Ba2GeTe3 (P-3m1)

This crystal was derived from Pb2GeSe3 (P-3m1; itself made from PbSe by substitution) by rearranging the Ge and Pb atoms into a pattern of space group P3m1, then replacing Se by Te, then replacing Pb by Ba.

How was it computed?
The geometry is from PBEsol (VASP, 520 eV cutoff) under symmetry constraints. Single-point runs followed with the hybrid HSE06@PBE (GPAW). Values from the machine-learned potential SevenNet-0 follow a separate relaxation.

Computing times, on virtual CPUs of a shared server
Method | k-points | One run
PBEsol (VASP) | 6×6×1 | not given
TPSS (VASP) | 6×6×1 | not given
HSE06@PBE (GPAW) | 4×4×1 | 91 s on 4 CPUs
SevenNet-0 | n/a | under 1 s on 1 CPU
One run is the wall time to compute the 12-atom cell from scratch, at fixed geometry with those k-points, plus any analysis of its bands, orbitals and charges, which differs between methods.

A machine-learned potential finds that this structure, once disturbed, distorts and gains at least 22 meV per atom. The HSE06@PBE k-mesh misses a band edge, which was reached by a step of 0.12 eV along the PBEsol bands. Spin-orbit coupling is left out of the properties listed below, though the crystal holds Te.

Where are the atoms?
The crystal is trigonal (P-3m1). Its primitive cell in POSCAR format:
Ba2GeTe3
1.0
0 4.0308 2.3272
0 -4.0308 2.3272
23.1049 0 0
Ge Ba Te
2 4 6
Direct
0 0 0.0167
0.6667 0.3333 0.15
0 0 0.492
0.6667 0.3333 0.6747
0.3333 0.6667 0.3092
0.3333 0.6667 0.8574
0.3333 0.6667 0.0833
0.3333 0.6667 0.5833
0 0 0.2167
0 0 0.7661
0.6667 0.3333 0.4006
0.6667 0.3333 0.95

What does the calculation predict?
Property | PBEsol | HSE06@PBE | SevenNet-0
Band gap (eV) | 0.55 | 1.05 | n/a
Formation energy (eV/atom) | −1.135 | n/a | −1.203
Volume per atom (Å³) | 36.12 | n/a | 37.61
Bulk modulus (GPa) | n/a | n/a | 32

In PBEsol the valence edge is mainly Te p; the conduction edge is mainly Ge p and Te s.

What is known of its stability?
At 0 K, SevenNet-0 finds it unstable, with imaginary vibration at the zone centre (down to 93i cm⁻¹).